Relaxed structures from a DFT study of interstitial Ta in ZnSe (F-43m)

They can include metastable forms and reference structures, such as a clean host or a free molecule. Learned potentials proposed many of the starting structures, and made any amorphous part.

A periodic cell (Se27TaZn27, charge +3, net moment 2 μB), relaxed in r2SCAN:
55
Lattice="-8.4998 0 8.4998 0 8.4998 8.4998 -8.4998 8.4998 0" pbc="T T T"
Zn -5.721 5.729 0.022
Zn -2.764 0.062 2.763
Zn -5.642 2.864 2.833
Zn -8.445 5.73 2.76
Zn -2.839 5.673 2.836
Se -4.238 4.257 4.238
Se -7.056 7.085 4.237
Se -9.911 9.929 4.249
Zn -2.835 2.865 5.641
Zn -5.639 5.672 5.639
Zn -8.501 8.492 5.585
Zn -5.711 0.057 5.709
Zn -8.454 2.805 5.695
Zn -0.028 5.727 5.715
Zn -11.154 5.849 5.789
Zn -5.893 11.204 5.87
Se -7.057 4.261 7.059
Se -4.233 7.086 7.055
Se -12.73 9.931 7.063
Se -9.907 12.74 7.071
Se -9.828 7.142 7.157
Se -7.159 9.798 7.167
Zn -2.761 5.73 8.446
Zn -8.49 0.028 8.487
Zn -11.282 2.814 8.511
Zn -5.699 2.804 8.454
Zn -8.488 5.589 8.491
Zn -11.402 8.495 8.477
Zn -5.577 8.492 8.503
Zn -8.493 11.384 8.492
Se -7.151 7.143 9.828
Se -9.823 9.802 9.822
Se -9.919 4.26 9.92
Se -12.745 7.08 9.919
Se -15.579 9.931 9.899
Se -4.244 9.935 9.91
Se -12.711 12.74 9.948
Se -7.067 12.741 9.906
Se -9.895 15.601 9.897
Zn -11.097 11.224 11.099
Zn -5.811 5.837 11.17
Zn -8.521 2.805 11.281
Zn -14.203 8.503 11.275
Zn -8.478 8.496 11.396
Se -9.918 7.083 12.74
Se -7.061 9.93 12.729
Se -12.743 10.04 12.74
Ta -12.739 12.742 12.745
Se -9.936 12.74 12.711
Se -12.737 15.538 12.736
Se -15.534 12.738 12.769
Zn -11.277 8.509 14.192
Se -12.775 12.737 15.518
Se -9.898 9.932 15.576
Se -15.582 15.604 15.578

A periodic cell (Se27TaZn27, charge +1, net moment 2 μB), relaxed in r2SCAN with forces of up to 0.11 eV/Å left:
55
Lattice="-8.4998 0 8.4998 0 8.4998 8.4998 -8.4998 8.4998 0" pbc="T T T"
Zn -2.812 0.039 2.83
Zn -5.681 2.859 2.849
Zn -5.719 8.531 2.814
Zn -2.865 5.682 2.851
Zn -8.526 11.323 2.853
Se -7.094 7.078 4.246
Se -4.261 4.249 4.269
Se -9.925 9.917 4.281
Zn -8.512 8.488 5.64
Zn -5.698 0.034 5.71
Zn -2.847 2.846 5.679
Zn -5.676 5.682 5.668
Zn -8.541 14.191 5.739
Zn -11.228 5.829 5.809
Zn -5.853 11.195 5.84
Se -7.085 4.247 7.079
Se -4.247 7.078 7.084
Se -12.748 9.914 7.097
Se -9.915 12.719 7.107
Se -9.843 7.103 7.181
Se -7.138 9.793 7.193
Zn -8.528 0.055 8.495
Zn -5.673 2.825 8.495
Zn -8.495 5.587 8.537
Zn -11.389 8.485 8.511
Zn -5.599 8.473 8.544
Zn -8.502 11.344 8.525
Zn -2.856 11.349 8.504
Zn -11.282 14.196 8.482
Zn -5.731 14.207 8.506
Se -9.947 4.244 9.949
Se -12.785 7.082 9.935
Se -7.143 7.114 9.889
Se -9.837 9.791 9.887
Se -15.61 9.949 9.913
Se -4.259 9.934 9.939
Se -12.632 12.678 9.854
Se -7.1 12.753 9.928
Se -9.925 15.624 9.906
Zn -5.814 5.777 11.22
Zn -11.185 11.205 11.16
Zn -8.525 14.207 11.297
Zn -8.488 8.474 11.431
Se -12.782 9.974 12.743
Ta -12.851 12.842 12.674
Se -9.977 12.769 12.718
Se -9.945 7.074 12.779
Se -7.092 9.936 12.77
Se -12.69 15.653 12.83
Se -15.667 12.672 12.894
Zn -11.346 8.534 14.18
Zn -8.533 11.351 14.172
Se -9.951 9.954 15.58
Se -12.809 12.76 15.554
Se -15.619 15.62 15.6

A periodic cell (Se27TaZn27, net moment 1 μB), relaxed in r2SCAN with forces of up to 0.19 eV/Å left:
55
Lattice="-8.4998 0 8.4998 0 8.4998 8.4998 -8.4998 8.4998 0" pbc="T T T"
Zn -2.818 0.068 2.827
Zn -5.683 2.851 2.843
Zn -2.853 5.689 2.85
Zn -8.49 11.356 2.877
Se -7.089 7.077 4.235
Se -4.26 4.25 4.266
Se -9.913 9.938 4.276
Zn -8.549 8.451 5.627
Zn -5.705 0.068 5.709
Zn -2.842 2.847 5.686
Zn -5.673 5.69 5.674
Zn -11.287 5.761 5.733
Zn -8.51 14.175 5.742
Zn -5.864 11.192 5.888
Se -7.075 4.248 7.087
Se -9.911 7.052 7.121
Se -4.23 7.073 7.093
Se -12.754 9.938 7.113
Se -9.911 12.721 7.114
Se -7.17 9.739 7.178
Zn -8.53 0.08 8.497
Zn -8.515 5.605 8.51
Zn -11.406 8.453 8.482
Zn -5.617 8.455 8.547
Zn -8.513 11.307 8.514
Zn -14.147 11.359 8.539
Zn -2.877 11.372 8.494
Zn -11.278 14.175 8.519
Zn -5.757 14.189 8.51
Se -9.94 4.248 9.948
Se -12.795 7.072 9.935
Se -7.133 7.072 9.898
Se -9.857 9.747 9.861
Se -4.267 9.94 9.919
Se -15.6 9.961 9.925
Se -12.612 12.682 9.907
Se -7.112 12.723 9.912
Se -9.915 15.642 9.912
Zn -11.138 11.204 11.174
Zn -5.754 5.81 11.284
Zn -14.194 8.551 11.332
Zn -8.506 14.191 11.272
Zn -8.487 8.458 11.41
Se -9.892 12.716 12.623
Ta -12.793 12.866 12.733
Se -9.938 7.073 12.794
Se -7.108 9.938 12.757
Se -12.781 10.005 12.752
Se -12.754 15.776 12.774
Se -15.622 12.677 12.914
Zn -8.527 11.372 14.148
Zn -11.353 8.559 14.173
Se -9.946 9.978 15.577
Se -12.911 12.707 15.624
Se -15.62 15.641 15.608

A periodic cell (Se27TaZn27, charge +2, net moment 3 μB), relaxed in r2SCAN:
55
Lattice="-8.4998 0 8.4998 0 8.4998 8.4998 -8.4998 8.4998 0" pbc="T T T"
Zn -2.785 0.038 2.785
Zn -5.649 2.858 2.829
Zn -8.467 5.716 2.779
Se -4.238 4.254 4.239
Se -7.064 7.081 4.238
Se -9.909 9.928 4.243
Zn -2.83 2.858 5.646
Zn -5.647 5.673 5.644
Zn -8.492 8.505 5.595
Zn -5.694 0.038 5.693
Zn -8.479 2.817 5.677
Zn -11.176 5.84 5.799
Zn -5.814 11.199 5.811
Se -7.062 4.25 7.06
Se -4.234 7.08 7.06
Se -7.136 9.838 7.141
Se -12.732 9.928 7.066
Se -9.908 12.749 7.069
Se -9.83 7.147 7.15
Zn -8.49 0.024 8.488
Zn -11.296 2.818 8.499
Zn -5.681 2.814 8.473
Zn -8.488 5.599 8.487
Zn -14.201 5.718 8.509
Zn -2.782 5.714 8.466
Zn -11.384 8.505 8.488
Zn -5.587 8.505 8.489
Zn -8.489 11.388 8.488
Se -7.146 7.151 9.827
Se -9.836 9.837 9.838
Se -9.916 4.253 9.914
Se -12.737 7.077 9.913
Se -15.576 9.925 9.903
Se -4.241 9.93 9.912
Se -7.069 12.748 9.909
Se -12.724 12.753 9.921
Se -9.898 15.6 9.897
Zn -5.803 5.838 11.176
Zn -11.164 11.197 11.157
Zn -8.506 2.816 11.294
Zn -11.332 5.672 11.332
Zn -14.188 8.498 11.286
Zn -8.489 8.504 11.383
Se -9.912 7.08 12.741
Se -12.741 9.943 12.733
Se -7.067 9.928 12.734
Ta -12.738 12.765 12.737
Se -9.922 12.758 12.721
Se -12.738 15.579 12.74
Se -15.555 12.754 12.752
Zn -8.511 5.714 14.196
Zn -11.291 8.504 14.18
Se -9.902 9.922 15.574
Se -12.754 12.76 15.558
Se -15.581 15.601 15.577

A periodic cell (Se27TaZn27, charge +4, net moment 1 μB), relaxed in r2SCAN:
55
Lattice="-8.4998 0 8.4998 0 8.4998 8.4998 -8.4998 8.4998 0" pbc="T T T"
Zn -2.767 2.783 0.02
Zn -5.729 5.758 0.046
Zn -2.752 0.085 2.752
Zn -0.034 2.782 2.766
Zn -5.639 2.869 2.837
Zn -2.841 5.658 2.836
Zn -8.433 5.753 2.752
Zn -5.718 8.472 2.765
Se -4.239 4.256 4.238
Se -7.063 7.079 4.248
Se -9.908 9.934 4.255
Zn -2.84 2.867 5.635
Zn -5.641 5.66 5.634
Zn -8.497 8.503 5.587
Zn -5.725 0.084 5.722
Zn -8.451 2.785 5.709
Zn -0.053 5.753 5.722
Zn -2.768 8.473 5.708
Zn -11.154 5.922 5.783
Zn -5.866 11.14 5.834
Se -7.059 4.257 7.061
Se -4.25 7.077 7.059
Se -12.724 9.938 7.069
Se -9.915 12.746 7.064
Se -9.81 7.154 7.171
Se -7.161 9.819 7.171
Zn -5.715 2.783 8.447
Zn -2.751 5.755 8.426
Zn -8.491 0.011 8.487
Zn -8.485 5.579 8.493
Zn -11.398 8.503 8.479
Zn -5.578 8.5 8.499
Zn -8.49 11.421 8.489
Se -7.157 7.152 9.817
Se -9.81 9.816 9.812
Se -9.919 4.254 9.914
Se -12.73 7.079 9.917
Se -15.579 9.915 9.899
Se -4.251 9.939 9.907
Se -7.062 12.749 9.913
Se -9.903 15.597 9.902
Se -12.709 12.734 10.03
Zn -11.119 11.139 11.132
Zn -5.812 5.905 11.191
Zn -8.477 8.501 11.393
Se -9.918 7.08 12.725
Se -7.067 9.937 12.723
Se -12.74 10.009 12.736
Ta -12.739 12.738 12.738
Se -10.007 12.741 12.72
Se -12.731 15.554 12.743
Se -15.477 12.735 12.763
Se -12.757 12.746 15.438
Se -9.899 9.913 15.573
Se -15.576 15.596 15.57

A periodic cell (Se27TaZn27, charge +4, net moment 1 μB), relaxed in r2SCAN with forces of up to 0.15 eV/Å left:
55
Lattice="-8.4998 0 8.4998 0 8.4998 8.4998 -8.4998 8.4998 0" pbc="T T T"
Se -4.315 4.317 4.157
Se -7.042 7.051 4.171
Se -9.953 9.878 4.379
Zn -2.905 3.177 5.653
Zn -5.661 5.705 5.663
Zn -0.074 5.715 5.654
Zn -8.182 8.474 5.655
Zn -2.851 8.5 5.66
Zn -5.628 11.282 5.665
Ta -11.34 8.488 5.84
Se -7.103 4.252 7.044
Se -9.806 6.949 6.971
Se -12.898 10.036 6.968
Se -4.263 7.083 7.065
Se -7.049 9.93 7.131
Se -9.922 12.791 7.117
Zn -2.863 5.73 8.481
Zn -5.622 8.486 8.487
Zn -0.065 8.515 8.464
Zn -2.83 11.284 8.47
Zn -8.497 11.367 8.484
Zn -5.858 3.021 8.692
Zn -8.359 5.519 8.673
Zn -11.406 8.582 8.673
Se -9.973 4.236 9.918
Se -12.776 7.075 9.868
Se -7.085 7.121 9.933
Se -15.608 9.869 9.92
Se -9.911 9.946 9.88
Se -4.28 9.94 9.915
Se -12.723 12.766 9.937
Se -7.094 12.772 9.867
Se -9.913 15.573 9.912
Zn -8.304 3.048 11.139
Zn -2.844 8.514 11.148
Zn -5.886 5.472 11.177
Zn -11.34 5.737 11.319
Zn -14.121 8.509 11.327
Zn -8.584 8.494 11.322
Zn -11.361 11.28 11.335
Zn -5.71 11.376 11.275
Zn -8.492 14.164 11.287
Se -7.164 9.969 12.648
Se -9.947 7.093 12.737
Se -12.752 9.895 12.743
Se -9.881 12.688 12.659
Se -15.599 12.733 12.829
Se -12.718 15.6 12.851
Zn -6.016 8.558 14.134
Zn -11.3 13.842 14.139
Zn -8.541 11.314 14.165
Se -9.934 9.908 15.557
Se -12.771 12.708 15.608
Se -15.637 15.569 15.591
Zn -14.187 14.173 16.964

A periodic cell (Se27TaZn27, charge +4, net moment 1 μB), relaxed in r2SCAN with forces of up to 0.14 eV/Å left:
55
Lattice="-8.4998 0 8.4998 0 8.4998 8.4998 -8.4998 8.4998 0" pbc="T T T"
Zn -0.209 0.186 0.183
Zn -2.668 2.644 0.16
Zn -5.71 5.694 0.166
Zn -2.652 0.183 2.642
Zn -0.194 2.641 2.663
Zn -5.669 2.881 2.83
Zn -2.907 5.639 2.833
Zn -8.456 5.662 2.836
Zn -5.692 8.43 2.84
Se -4.271 4.237 4.246
Se -7.083 7.048 4.25
Se -9.924 9.893 4.308
Zn -5.681 0.332 5.658
Zn -8.478 2.862 5.66
Zn -2.885 2.863 5.656
Zn -5.68 5.647 5.659
Zn -11.015 5.66 5.665
Zn -0.342 5.669 5.651
Zn -8.468 8.444 5.656
Zn -2.889 8.446 5.662
Zn -5.67 11.005 5.659
Se -7.088 4.235 7.072
Se -4.272 7.049 7.067
Se -9.875 7.099 7.144
Se -12.727 9.949 7.138
Se -7.12 9.852 7.124
Se -9.967 12.704 7.12
Zn -5.689 2.881 8.486
Zn -8.454 5.638 8.484
Zn -2.896 5.662 8.473
Zn -5.666 8.434 8.472
Zn -11.326 8.511 8.514
Zn -8.523 11.31 8.499
Se -9.928 4.271 9.912
Se -12.743 7.085 9.895
Se -7.115 7.089 9.918
Se -15.552 9.9 9.92
Se -9.93 9.914 9.905
Se -4.305 9.896 9.904
Se -12.742 12.72 9.922
Se -7.109 12.72 9.887
Se -9.93 15.519 9.911
Zn -5.661 5.678 11.14
Zn -8.536 8.512 11.297
Zn -11.333 11.31 11.313
Se -9.984 7.103 12.672
Se -12.731 9.848 12.687
Se -7.132 9.95 12.677
Se -9.884 12.705 12.69
Se -15.609 12.704 12.815
Se -12.721 15.592 12.828
Ta -14.176 14.149 14.183
Se -9.935 9.897 15.515
Se -12.721 12.684 15.507
Se -15.657 15.621 15.491

A periodic cell (Se27TaZn27, net moment 1 μB), relaxed in r2SCAN with forces of up to 0.22 eV/Å left:
55
Lattice="-8.4998 0 8.4998 0 8.4998 8.4998 -8.4998 8.4998 0" pbc="T T T"
Zn -2.93 2.879 0.069
Zn -2.786 0.041 2.776
Zn -8.454 5.633 2.838
Zn -2.92 5.717 2.853
Se -7.116 7.093 4.248
Se -4.311 4.259 4.258
Se -9.945 9.933 4.252
Zn -2.909 2.835 5.652
Zn -11.28 5.582 5.7
Zn -5.718 5.672 5.676
Zn -8.539 8.507 5.663
Zn -2.888 8.51 5.69
Zn -5.686 11.338 5.657
Se -12.85 9.842 7.029
Se -9.92 12.738 7.041
Ta -7.216 1.318 7.148
Se -9.938 7.071 7.086
Se -4.293 7.065 7.089
Se -7.104 9.906 7.075
Se -7.105 4.288 7.159
Zn -2.829 5.663 8.429
Zn -11.397 8.474 8.489
Zn -5.698 8.498 8.501
Zn -8.529 11.331 8.486
Zn -8.556 5.679 8.554
Zn -14.089 11.504 8.599
Zn -8.642 16.849 8.585
Se -12.828 7.099 9.913
Se -7.081 7.053 9.923
Se -9.917 9.863 9.893
Se -4.298 9.895 9.944
Se -15.574 10.085 9.939
Se -12.63 12.746 9.937
Se -7.089 12.735 9.884
Se -9.938 15.488 9.945
Se -10.005 4.297 9.953
Zn -8.565 2.906 11.337
Zn -8.505 8.449 11.339
Zn -14.245 8.547 11.295
Zn -11.313 11.24 11.348
Zn -14.169 14.118 11.29
Zn -5.695 11.324 11.35
Se -12.541 15.411 12.587
Se -6.993 9.775 12.738
Se -12.795 9.898 12.743
Se -15.587 12.748 12.733
Se -9.891 12.7 12.711
Se -9.975 7.1 12.757
Zn -13.93 16.779 13.86
Zn -8.508 5.692 14.105
Zn -8.601 11.357 14.137
Se -15.421 15.575 15.335
Se -10.115 9.985 15.624
Se -12.786 12.752 15.577
Zn -14.199 14.205 16.948

A periodic cell (Se64TaZn64, charge +3, net moment 2 μB), relaxed in r2SCAN:
129
Lattice="-11.333 0 11.333 0 11.333 11.333 -11.333 11.333 0" pbc="T T T"
Zn -0.026 0.032 0.024
Zn -2.81 2.821 0.022
Zn -5.61 5.64 0.036
Zn -8.558 8.56 0.04
Zn -2.807 0.032 2.806
Zn -0.023 2.821 2.808
Zn -5.645 2.852 2.833
Zn -2.837 5.664 2.836
Zn -11.326 8.527 2.838
Zn -8.52 11.339 2.841
Zn -8.491 5.685 2.855
Zn -5.672 8.509 2.856
Se -4.254 4.265 4.255
Se -7.079 7.093 4.254
Se -9.908 9.916 4.258
Se -12.748 12.756 4.254
Zn -5.602 0.067 5.604
Zn -2.834 2.85 5.646
Zn -0.043 5.635 5.611
Zn -14.117 8.564 5.608
Zn -11.323 11.34 5.647
Zn -8.553 14.165 5.616
Zn -8.493 2.87 5.672
Zn -11.308 5.685 5.673
Zn -5.669 5.682 5.669
Zn -8.494 8.504 5.671
Zn -2.858 8.509 5.671
Zn -5.675 11.324 5.674
Se -7.082 4.266 7.083
Se -9.911 7.093 7.086
Se -4.254 7.092 7.08
Se -12.744 9.918 7.083
Se -7.083 9.919 7.083
Se -15.588 12.766 7.086
Se -9.898 12.764 7.08
Se -12.751 15.604 7.083
Zn -11.383 14.126 8.45
Zn -11.33 2.849 8.519
Zn -5.673 2.87 8.493
Zn -8.497 5.682 8.496
Zn -2.857 5.684 8.493
Zn -11.308 8.51 8.494
Zn -5.671 8.504 8.495
Zn -8.491 11.325 8.492
Zn -2.843 11.34 8.518
Zn -14.125 11.383 8.463
Zn -8.561 0.064 8.559
Zn -14.12 5.635 8.555
Zn -0.045 8.56 8.554
Zn -16.815 8.696 8.651
Zn -8.74 16.864 8.727
Se -9.911 4.264 9.911
Se -12.741 7.101 9.911
Se -7.086 7.093 9.912
Se -9.912 9.932 9.914
Se -4.257 9.916 9.908
Se -18.413 12.765 9.909
Se -12.758 12.76 9.923
Se -7.077 12.766 9.897
Se -15.586 15.597 9.914
Se -12.754 18.419 9.911
Se -15.484 10.015 10.017
Se -10.026 15.464 10.03
Zn -8.52 2.849 11.33
Zn -11.328 5.663 11.328
Zn -5.674 5.685 11.309
Zn -8.494 8.51 11.308
Zn -2.839 8.526 11.327
Zn -11.321 11.35 11.322
Zn -5.647 11.34 11.322
Zn -14.176 14.197 11.326
Zn -14.116 8.479 11.381
Zn -17.038 11.383 11.374
Zn -8.445 14.126 11.383
Zn -11.377 17.048 11.376
Se -12.749 4.265 12.749
Se -9.911 7.101 12.743
Se -7.082 9.917 12.746
Se -21.244 12.755 12.749
Se -15.579 12.76 12.742
Se -4.254 12.755 12.749
Se -18.418 15.605 12.748
Se -7.079 15.607 12.749
Se -15.588 18.419 12.745
Se -12.749 21.246 12.749
Se -15.588 7.101 12.754
Se -18.418 9.915 12.751
Se -12.749 9.951 12.75
Se -9.92 12.76 12.759
Se -12.75 15.591 12.751
Se -9.91 18.419 12.753
Zn -8.557 5.636 14.122
Zn -11.382 8.48 14.117
Zn -5.608 8.563 14.12
Zn -8.461 11.383 14.126
Zn -17.053 14.127 14.118
Zn -14.125 17.048 14.126
Zn -14.179 11.35 14.178
Zn -11.325 14.197 14.174
Se -10.015 10.015 15.485
Se -15.476 15.468 15.476
Se -12.756 7.1 15.588
Se -15.587 9.931 15.585
Se -18.421 12.764 15.602
Se -12.742 12.761 15.577
Se -7.084 12.766 15.589
Se -21.267 15.592 15.565
Se -9.912 15.598 15.585
Se -18.402 18.417 15.642
Se -12.743 18.419 15.588
Se -15.571 21.27 15.572
Zn -8.671 8.691 16.834
Zn -16.762 16.884 16.766
Zn -11.376 11.383 17.036
Zn -14.118 14.128 17.051
Se -12.754 9.917 18.416
Se -15.601 12.764 18.419
Se -9.909 12.765 18.412
Se -12.745 15.603 18.417
Se -18.418 15.729 18.418
Se -21.193 18.41 18.435
Ta -18.416 18.413 18.419
Se -15.629 18.415 18.401
Se -18.415 21.201 18.416
Zn -16.948 14.169 19.88
Se -12.749 12.755 21.244
Se -18.434 18.413 21.179
Se -15.564 15.592 21.265
Se -21.26 21.27 21.257

A periodic cell (Se64TaZn64, charge +1, net moment 2 μB), relaxed in r2SCAN with forces of up to 0.14 eV/Å left:
129
Lattice="-11.333 0 11.333 0 11.333 11.333 -11.333 11.333 0" pbc="T T T"
Zn -0.022 0.026 0.013
Zn -2.821 0.026 2.812
Zn -5.66 2.848 2.827
Zn -0.017 2.831 2.818
Zn -8.502 5.672 2.837
Zn -2.845 5.662 2.832
Zn -11.333 8.512 2.834
Zn -5.676 8.502 2.837
Zn -8.513 11.336 2.836
Se -12.749 12.753 4.247
Se -4.251 4.251 4.251
Se -7.086 7.082 4.252
Se -9.916 9.916 4.252
Zn -5.628 0.024 5.652
Zn -8.498 2.84 5.669
Zn -2.834 2.836 5.659
Zn -11.331 5.672 5.665
Zn -5.668 5.669 5.668
Zn -8.5 8.502 5.668
Zn -2.84 8.499 5.673
Zn -11.332 11.336 5.655
Zn -5.674 11.332 5.667
Zn -11.35 16.962 5.663
Se -7.082 4.25 7.085
Se -9.916 7.082 7.081
Se -4.251 7.079 7.087
Se -12.752 9.911 7.07
Se -7.084 9.915 7.084
Se -15.571 12.761 7.089
Se -9.912 12.75 7.076
Se -12.763 15.568 7.091
Zn -8.516 0.024 8.538
Zn -11.341 2.849 8.507
Zn -5.666 2.84 8.501
Zn -8.499 5.669 8.499
Zn -2.84 5.664 8.504
Zn -11.331 8.502 8.491
Zn -5.667 8.5 8.5
Zn -8.5 11.331 8.495
Zn -2.845 11.34 8.51
Zn -14.133 11.359 8.477
Zn -11.362 14.13 8.479
Zn -16.855 8.68 8.648
Zn -11.358 19.842 8.55
Zn -8.681 16.844 8.664
Se -9.917 4.251 9.915
Se -12.756 7.075 9.897
Se -7.08 7.079 9.916
Se -9.913 9.911 9.911
Se -4.252 9.915 9.915
Se -12.743 12.739 9.931
Se -18.412 12.76 9.929
Se -7.075 12.754 9.899
Se -15.58 15.576 9.92
Se -12.763 18.402 9.937
Se -15.475 9.987 10.026
Se -9.986 15.461 10.028
Zn -14.165 2.84 11.335
Zn -8.508 2.836 11.333
Zn -11.335 5.662 11.322
Zn -5.664 5.664 11.327
Zn -8.495 8.499 11.328
Zn -2.835 8.507 11.332
Zn -11.322 11.32 11.334
Zn -5.657 11.339 11.322
Zn -14.169 14.163 11.332
Zn -8.54 19.861 11.329
Zn -14.12 8.458 11.38
Zn -17.024 11.36 11.368
Zn -8.46 14.113 11.383
Zn -11.359 17.007 11.368
Se -12.757 4.258 12.743
Se -15.603 7.075 12.745
Se -9.907 7.07 12.745
Se -18.431 9.91 12.749
Se -7.066 9.908 12.744
Se -4.254 12.761 12.741
Se -18.41 15.569 12.737
Se -7.08 15.599 12.742
Se -15.564 18.403 12.738
Se -12.751 21.253 12.75
Se -12.739 9.91 12.761
Se -15.57 12.739 12.758
Se -9.914 12.73 12.763
Se -21.254 12.753 12.752
Se -12.743 15.557 12.758
Se -9.919 18.418 12.751
Zn -11.36 8.455 14.141
Zn -8.454 11.353 14.144
Zn -17.023 14.13 14.138
Zn -14.133 17.008 14.142
Zn -16.95 19.843 14.142
Zn -14.167 11.32 14.179
Zn -11.32 14.159 14.181
Zn -19.837 16.964 14.151
Se -9.999 9.994 15.502
Se -15.473 15.46 15.513
Se -18.291 18.307 15.519
Se -12.755 7.069 15.594
Se -15.589 9.911 15.588
Se -12.738 12.73 15.586
Se -18.427 12.751 15.59
Se -7.072 12.757 15.586
Se -21.267 15.582 15.566
Se -9.914 15.585 15.586
Se -12.751 18.418 15.582
Se -15.576 21.274 15.56
Zn -8.652 8.644 16.85
Zn -16.834 16.845 16.819
Zn -11.357 11.353 17.046
Zn -14.118 14.114 17.04
Zn -19.862 14.178 16.975
Zn -14.171 19.862 16.961
Ta -18.53 18.527 18.303
Se -12.757 9.908 18.434
Se -15.602 12.755 18.425
Se -9.915 12.758 18.428
Se -12.759 15.599 18.42
Se -18.441 15.655 18.392
Se -15.652 18.44 18.382
Se -21.315 18.308 18.54
Se -18.319 21.316 18.513
Zn -17.001 14.197 19.833
Zn -14.197 17.002 19.829
Se -12.76 12.761 21.247
Se -15.589 15.59 21.245
Se -18.452 18.439 21.183
Se -21.274 21.273 21.257
Zn -17.004 17.001 22.639

A periodic cell (Se64TaZn64, net moment 1 μB), relaxed in r2SCAN:
129
Lattice="-11.333 0 11.333 0 11.333 11.333 -11.333 11.333 0" pbc="T T T"
Zn -0.017 0.033 0.015
Zn -2.818 0.033 2.818
Zn -5.659 2.858 2.826
Zn -5.677 8.509 2.833
Zn -8.511 11.338 2.836
Se -4.243 4.265 4.248
Se -7.084 7.08 4.249
Se -9.919 9.911 4.248
Se -12.74 12.77 4.249
Zn -5.631 0.061 5.642
Zn -8.499 2.839 5.668
Zn -2.822 2.857 5.664
Zn -5.666 5.671 5.669
Zn -8.503 8.498 5.665
Zn -2.83 8.505 5.68
Zn -11.33 11.338 5.657
Zn -5.668 11.335 5.671
Zn -11.312 17.002 5.702
Se -7.082 4.252 7.086
Se -9.918 7.08 7.084
Se -4.244 7.078 7.089
Se -12.753 9.905 7.061
Se -7.081 9.91 7.087
Se -15.561 12.782 7.083
Se -9.902 12.754 7.073
Se -12.749 15.584 7.094
Zn -8.528 0.061 8.535
Zn -5.665 2.84 8.503
Zn -11.341 2.859 8.509
Zn -8.498 5.671 8.502
Zn -11.332 8.509 8.492
Zn -5.662 8.497 8.506
Zn -14.167 11.33 8.465
Zn -8.496 11.335 8.501
Zn -2.835 11.337 8.513
Zn -11.384 14.105 8.477
Zn -14.165 16.999 8.512
Zn -16.925 8.63 8.569
Zn -11.329 19.83 8.557
Zn -8.691 16.847 8.712
Se -9.919 4.265 9.925
Se -12.755 7.087 9.901
Se -7.078 7.078 9.924
Se -9.908 9.911 9.916
Se -4.244 9.909 9.924
Se -12.771 12.706 9.922
Se -18.418 12.782 9.939
Se -7.066 12.757 9.904
Se -15.578 15.577 9.923
Se -12.756 18.401 9.942
Se -15.545 9.941 9.956
Se -10.02 15.417 10.031
Zn -14.169 2.868 11.332
Zn -8.504 2.858 11.346
Zn -11.328 5.691 11.334
Zn -14.153 8.483 11.348
Zn -8.486 8.505 11.34
Zn -17.037 11.331 11.333
Zn -11.327 11.32 11.335
Zn -5.654 11.337 11.333
Zn -14.174 14.147 11.328
Zn -16.988 16.999 11.337
Zn -5.694 17.013 11.316
Zn -14.159 19.826 11.342
Zn -8.562 19.838 11.336
Zn -8.468 14.105 11.391
Zn -11.361 16.987 11.364
Se -15.601 7.086 12.744
Se -18.442 9.904 12.745
Se -15.582 12.707 12.73
Se -4.247 12.772 12.741
Se -15.558 18.402 12.746
Se -12.75 4.279 12.75
Se -9.893 7.084 12.765
Se -12.749 9.905 12.753
Se -7.055 9.903 12.76
Se -9.915 12.709 12.777
Se -21.252 12.769 12.76
Se -12.75 15.539 12.754
Se -18.408 15.586 12.753
Se -7.086 15.589 12.752
Se -9.939 18.402 12.76
Se -12.749 21.256 12.751
Zn -17.026 14.108 14.119
Zn -14.139 16.988 14.144
Zn -11.334 2.863 14.166
Zn -14.167 5.69 14.172
Zn -11.346 8.479 14.156
Zn -14.168 11.321 14.173
Zn -8.456 11.335 14.168
Zn -11.322 14.15 14.179
Zn -19.799 17.004 14.192
Zn -8.507 17.001 14.168
Zn -16.941 19.831 14.172
Zn -11.339 19.829 14.161
Se -9.961 9.958 15.541
Se -15.476 15.421 15.486
Se -12.737 7.083 15.608
Se -15.586 9.911 15.591
Se -12.726 12.711 15.586
Se -18.429 12.755 15.6
Se -7.075 12.781 15.569
Se -21.25 15.612 15.584
Se -9.917 15.579 15.584
Se -18.274 18.337 15.569
Se -12.739 18.403 15.562
Se -15.568 21.288 15.57
Zn -16.79 16.856 16.816
Zn -8.581 8.66 16.926
Zn -14.162 19.84 16.94
Zn -11.336 11.337 17.043
Zn -14.113 14.106 17.033
Zn -19.835 14.218 17
Zn -11.332 17.001 16.993
Se -15.556 18.36 18.291
Se -12.742 9.903 18.445
Se -15.598 12.757 18.434
Se -9.933 12.781 18.424
Se -12.748 15.589 18.415
Se -18.424 15.689 18.414
Ta -18.435 18.531 18.4
Se -18.404 21.448 18.429
Se -21.265 18.332 18.56
Zn -17.001 14.227 19.832
Zn -14.18 17.011 19.808
Se -15.584 15.619 21.249
Se -12.76 12.772 21.253
Se -18.548 18.356 21.271
Se -21.265 21.287 21.264
